Crystal record: SOCl2 (P21/m)

SOCl2 was built from SOBr2 (P21/m) by replacing Br by Cl.

Method
VASP relaxed the cell in r2SCAN+D3(BJ), with PBE PAW potentials (O, S, Cl), a 520 eV cutoff, Gaussian smearing of 0.02 eV. That geometry also served for the hybrid HSE06+D3(BJ) (VASP) and the hybrid RS-DDH (VASP). A copy was also relaxed with rev-vdW-DF2 (VASP).

Computing times, on virtual CPUs of a shared Intel Xeon server
Method | k-points | One run
r2SCAN+D3(BJ) (VASP) | 6×2×6 | not given
r2SCAN+D3(BJ) (GPAW) | 6×2×6 | 6.2 min on 6 CPUs
rev-vdW-DF2 (VASP) | 6×2×6 | not given
r2SCAN+D4 (VASP) | 6×2×6 | not given
v2-sregTM (VASP) | 6×2×6 | not given
RS-DDH (VASP) | 4×1×3 | not given
HSE06+D3(BJ) (VASP) | 4×1×3 | not given
HSE06+BSE (VASP) | 7×3×6 | not given
One run is the wall time to compute the 8-atom cell from scratch, at fixed geometry with those k-points, plus any analysis of its bands, orbitals and charges, which differs between methods. One run of RS-DDH (VASP) leaves out the run for its permittivity. The time of a method with +BSE in its name includes its semilocal bands and screening, but not the run whose gap it borrows.

The RS-DDH k-mesh misses a band edge, which was reached by a step of 0.14 eV along the r2SCAN+D3(BJ) bands. The formation energy's elemental references include the S8 molecule. RS-DDH is a range-separated dielectric-dependent hybrid on PBE, with a quarter of exact exchange within the Thomas-Fermi range and a share 1/ε∞ beyond it. By the cell's electronic permittivity in PBEsol, 1/ε∞ is 33.6%.

Properties
Property | Method and value
Band gap (eV) | r2SCAN+D3(BJ) gives 3.67, HSE06+D3(BJ) gives 4.61, rev-vdW-DF2 gives 3.10, RS-DDH gives 6.12
Formation energy (eV/atom) | r2SCAN+D3(BJ) gives −0.722, rev-vdW-DF2 gives −0.735
Volume per atom (Å³) | r2SCAN+D3(BJ) gives 23.90, rev-vdW-DF2 gives 23.67
Harmonic-mean hole mass (m_e) | r2SCAN+D3(BJ) gives 2.83, rev-vdW-DF2 gives 3.28

In r2SCAN+D3(BJ) the gap is indirect; the valence edge is mainly Cl p and O p; the conduction edge is mainly S p and Cl p. The machine-learned potential MACE-MPA-0+D3(BJ) has no result, as it relaxes the crystal to another structure. Excitons were added by the Bethe-Salpeter equation (HSE06+BSE, in VASP), on r2SCAN bands moved rigidly to the gap of HSE06+D3(BJ). In tests, such excitons' binding energies lay 10 to 90% above those of published calculations. The ions are held still. In a polar crystal their screening weakens the real binding, at times severalfold if it is well under 1 eV. The equation's k-mesh and limited bands can put its refractive index 5% off, or 10% near the absorption edge. HSE06's gap is often 1 to 3 eV too narrow in a wide-gap crystal, and about 1 eV in a thin film, which puts the excitons too low by as much, and an index up to 15% too high. In HSE06+BSE, the lowest direct exciton's binding energy is 2.26 eV, the lowest bright exciton's energy is 2.62 eV and the mean refractive index at 589 nm is 1.97. The binding energy counts from the smallest direct gap, and that exciton is dark or weak.

Structure
The crystal is monoclinic, P21/m (No. 11), with a = 4.317 Å, b = 10.203 Å, c = 4.354 Å, β = 94.5°. Its sites are O 2e (0.105, 1/4, 0.167); S 2e (0.032, 1/4, 0.839); Cl 4f (0.280, 0.5952, 0.260). S has 2 Cl at 2.10 and 1 O at 1.44 Å.